Orthorhombic SrEu2In4Sn from first principles

The starting structure is that of Sr3In4Pb (Cmcm), with the Sr on one of its sites replaced by Eu, and Pb replaced by Sn.

VASP relaxed the atoms and the lattice in PBE+U, with PBE PAW potentials (Sr_sv, In_d, Sn_d, Eu), a 520 eV cutoff, Gaussian smearing of 0.1 eV, U = 6 eV on Eu f and 6×6×2 k-points along the computed cell's own vectors. The spins are collinear and spin–orbit coupling is left out, so no moment has an orbital part. An atom's moment is the part within a sphere round it, so the atoms' moments needn't add up to the cell's. In a test, a search of spin orders like the one below ended with antiparallel spins for three in four known antiferromagnets, and with parallel ones for seven in eight ferromagnets.

Computing times, on virtual CPUs of a shared Intel Xeon server
Method | k-points | Work | Runs | Total CPU time
PBE+U (VASP) | 6×6×2 | 1 cell of 16 atoms, relaxed | 6 | 32 h
A total includes any relaxation, mostly from another method's geometry, and further runs for band edges, spin states, other properties or references, whose cells and meshes can differ.

The PBE+U formation energy is against the pure elements, each relaxed by the same method, and has no fitted corrections. In a test on known compounds, such values lay typically 0.05 eV per atom from measured enthalpies, and over 0.18 in one case of ten. It doesn't show whether the crystal is stable against other compounds.

Net spin moment of the 16-atom cell: PBE+U gives 28.65 μB
Formation energy: PBE+U gives −0.515 eV/atom
Volume: PBE+U gives 31.24 Å³ per atom

In PBE+U the state given has parallel spins, and no gap or one of under 0.1 eV. Its spins started with sizes of 7 μB on Eu. The crystal was first relaxed from a start with parallel spins, and two other patterns of signs were then tried at that geometry. The first state is the one given. The nearest other had antiparallel spins that cancel, and lay 2 meV per atom of Eu above it. So small a difference leaves the true order open. The relaxation kept the symmetry of the atoms and their starting spins. Any distortions of under 0.02 Å were then averaged out.

The crystal is orthorhombic, Cmcm (No. 63), with a = 5.074 Å, b = 11.917 Å, c = 16.530 Å. These and the sites are of the conventional cell, and the computed one has 16 atoms.

Element | Site | Position | Spin moment in PBE+U (μB)
Sr | 4c | 0, 0.6363, 1/4 | 0.01
In | 8f | 0, 0.2067, 0.1005 | −0.01
In | 8f | 0, 0.6152, 0.0346 | −0.01
Sn | 4c | 0, 0.3471, 1/4 | −0.03
Eu | 8f | 0, 0.0912, 0.6101 | 6.76